Crystal record: In4AsNSb2 (Pm)

This crystal was modelled from In2AsSb (Pmc21; itself made from InAs by substitution) by replacing 50% of the As by N in an ordered pattern.

Structure relaxed by r2SCAN in the program VASP. Relaxed separately: PBEsol (VASP) and the machine-learned potential PET-OMat-S.

Computing times, on virtual CPUs of a shared AMD EPYC server
Method | k-points | One run
r2SCAN (VASP) | 8×5×5 | 3.6 min on 4 CPUs
PBEsol (VASP) | 8×5×5 | 3.5 min on 2 CPUs
LAK (VASP) | 8×5×5 | 11 min on 2 CPUs
HSE06 (VASP) | 5×3×3 | 12 min on 16 CPUs
HSE12 (VASP) | 5×3×3 | 9.5 min on 16 CPUs
PET-OMat-S | n/a | under 1 s on 1 CPU
One run is the wall time to compute the 8-atom cell from scratch, at fixed geometry with those k-points, plus any analysis of its bands, orbitals and charges, which differs between methods.

The hardness isn't simulated, but is estimated as 0.151 times the shear modulus, by Teter's empirical rule. In tests on known covalent crystals, that was typically within 20% of the measured hardness, and at times 50% off. It leaves out the hardening of real samples by alloying, dopants and other defects.

Formation energy (eV/atom): r2SCAN gives −0.076, PBEsol gives 0.058, PET-OMat-S gives 0.038
Volume per atom (Å³): r2SCAN gives 27.66, PBEsol gives 27.21, PET-OMat-S gives 28.70
Bulk modulus (GPa): r2SCAN gives 57, PBEsol gives 55, PET-OMat-S gives 46
Vickers hardness estimate (GPa): r2SCAN gives 3.6, PBEsol gives 3.1, PET-OMat-S gives 3.3

It has no band gap in r2SCAN.

At 0 K, PBEsol finds no imaginary vibration at the zone centre. Its r2SCAN energy of mixing from In2AsSb and In2NSb in the Pmc21 structure is +46 meV/atom.

data_In4AsNSb2
_symmetry_space_group_name_H-M 'Pm'
_symmetry_Int_Tables_number 6
_cell_length_a 7.004
_cell_length_b 4.236
_cell_length_c 7.46
_cell_angle_alpha 90
_cell_angle_beta 90.56
_cell_angle_gamma 90
loop_
_atom_site_label
_atom_site_fract_x
_atom_site_fract_y
_atom_site_fract_z
N1 0.1183 0.5 0.8398
As1 0.631 0.5 0.1414
In1 0.031 0 0.7217
In2 0.4295 0.5 0.8416
In3 0.0081 0.5 0.1145
In4 0.5284 0 0.3198
Sb1 0.623 0 0.6814
Sb2 0.1287 0 0.3397